Computed properties of Y3Rh2Pt (P4/mmm)

This crystal was derived from Sc3Rh2Pt (P4/mmm) by replacing Sc by Y.

Method
The geometry is from r2SCAN (our DFT code, 500 eV cutoff) under symmetry constraints. Values from the hybrid HSE06 (our DFT code), PBEsol (our DFT code) and the machine-learned potential PET-OMAD-S follow a separate relaxation.

Computing times, on virtual CPUs of a shared AMD EPYC server
Method | k-points | One run
r2SCAN (our DFT code) | 11×11×4 | 35 s on 1 CPU
PBEsol (our DFT code) | 11×11×4 | 32 s on 1 CPU
r2SCAN+SOC (our DFT code) | 11×11×4 | 79 s on 1 CPU
MS-PBEl (VASP) | 11×11×4 | not given
HSE06 (our DFT code) | 9×9×3 | 37 s on 4 CPUs
PET-OMAD-S | n/a | under 1 s on 1 CPU
One run is the wall time to compute the 6-atom cell from scratch, at fixed geometry with those k-points, plus any analysis of its bands, orbitals and charges, which differs between methods.

r2SCAN: This metal's shear constants change too much with the k-mesh or smearing to give. HSE06 tends to make a metal's bands too wide and its moments too large, so a GGA is often nearer to measurement. The density of states is a broadened average over interpolated bands, and can be 20% or more from the value at the Fermi level itself.

Structure
The crystal is tetragonal (P4/mmm). Its primitive cell in POSCAR format:
Y3Rh2Pt
1.0
-3.433 0 0
0 -3.433 0
0 0 10.3517
Y Rh Pt
3 2 1
Direct
0 0 0
0 0 0.3311
0 0 0.6689
0.5 0.5 0.1659
0.5 0.5 0.8341
0.5 0.5 0.5

Properties
Property | Method and value
Formation energy (eV/atom) | r2SCAN gives −1.032, HSE06 gives −1.133, PBEsol gives −0.928, PET-OMAD-S gives −0.934
Volume per atom (Å³) | r2SCAN gives 20.33, HSE06 gives 20.26, PBEsol gives 19.76, PET-OMAD-S gives 19.71
Bulk modulus (GPa) | r2SCAN gives 117, PBEsol gives 122, PET-OMAD-S gives 111
Density of states at E_F (states/eV per atom) | r2SCAN gives 0.40, HSE06 gives 0.41, PBEsol gives 0.43
Highest phonon at Γ (cm⁻¹) | HSE06 gives 197, PET-OMAD-S gives 192

It has no band gap in r2SCAN, and the states at the Fermi level are mainly Y d and Rh d. It has none in HSE06 either. With 14×14×5 k-points in place of 11×11×4, r2SCAN gives a density of states at E_F of 0.55 states/eV per atom.

Stability
At 0 K, PBEsol finds no imaginary vibration at the zone centre, though HSE06 finds it unstable against strain.